Crystal record: Sn4S2SeTe (P4/mmm)

This crystal was modelled from Pb4S2SeTe (P4/mmm; itself made from Pb2STe by substitution) by replacing Pb by Sn.

Method
The geometry is from r2SCAN (VASP, 500 eV cutoff) under symmetry constraints. Values from PBEsol (VASP) and the machine-learned potential PET-OMat-S follow a separate relaxation.

Computing times, on virtual CPUs of a shared Intel Xeon server
Method | k-points | One run
r2SCAN (VASP) | 9×9×3 | 4.5 min on 2 CPUs
PBEsol (VASP) | 9×9×3 | 2.5 min on 1 CPU
HSE06 (VASP) | 10×10×4 | 62 min on 16 CPUs
PET-OMat-S | n/a | under 1 s on 1 CPU
One run is the wall time to compute the 8-atom cell from scratch, at fixed geometry with those k-points, plus any analysis of its bands, orbitals and charges, which differs between methods. HSE06 (VASP) takes its exact exchange from every second k-point along each axis.

A machine-learned potential finds that this structure, once disturbed, distorts and gains at least 37 meV per atom. The formation energy's elemental references include the S8 molecule. Optical values are for the mean permittivity over polarisations, from direct transitions, broadened by 0.1 eV or more, and lack excitons, local fields and phonons. They have a k-mesh of their own (14×14×4), which can leave them a few per cent off. Free electrons have Gaussian fillings of 0.2 eV here, and an assumed damping of 0.1 eV. In tests on known metals, the reflectance of orange or red light was typically 5 points off, but up to 30 in coloured ones such as copper and gold. In tests on known crystals, the index and extinction at 193 nm were typically 0.1 off, and at times 0.6.

Structure
The crystal is tetragonal (P4/mmm). Its primitive cell in JSON:
{"lattice_angstrom": [[4.2642, 0.0, 0.0], [0.0, 4.2642, 0.0], [0.0, 0.0, 12.035]], "species": ["S", "S", "Se", "Te", "Sn", "Sn", "Sn", "Sn"], "fractional": [[0.0, 0.0, 0.2471], [0.0, 0.0, 0.7529], [0.5, 0.5, 0.0], [0.5, 0.5, 0.5], [0.0, 0.0, 0.0], [0.5, 0.5, 0.2424], [0.0, 0.0, 0.5], [0.5, 0.5, 0.7576]]}

Properties
Property | r2SCAN | PBEsol | PET-OMat-S
Formation energy (eV/atom) | −0.307 | −0.354 | −0.343
Volume per atom (Å³) | 27.35 | 26.38 | 27.78
Reflectance at 589 nm (%) | 58.0 | 62.6 | n/a
Refractive index at 589 nm | 4.40 | 4.38 | n/a
Extinction coefficient at 193 nm | 1.48 | 1.72 | n/a

It has no band gap in r2SCAN. It has none in HSE06 either.

Stability
At 0 K, PET-OMat-S finds it unstable, with imaginary vibration at the zone centre (down to 105i cm⁻¹).